Relaxed structures: Cu5Zn8

In Cu5Zn8, every Cu atom was replaced by Co or Au. Each began in the structure of Cu5Zn8, and the atoms and the lattice relaxed within its symmetry.

Au5Zn8 (I-43m), relaxed in PBE (VASP):
{"group": "I-43m", "cell": {"a": 9.427}, "sites": [["Au", "8c", 0.1887, 0.1887, 0.8113], ["Au", "12e", 0, 0, 0.352], ["Zn", "8c", 0.1075, 0.1075, 0.1075], ["Zn", "24g", 0.0265, 0.3164, 0.3164]]}

Au5Zn8 (I-43m), held on the lattice of Cu5Zn8, relaxed in PBE (VASP):
{"group": "I-43m", "cell": {"a": 8.883}, "sites": [["Au", "8c", 0.187, 0.187, 0.813], ["Au", "12e", 0, 0, 0.3518], ["Zn", "8c", 0.1099, 0.1099, 0.1099], ["Zn", "24g", 0.0255, 0.3166, 0.3166]]}
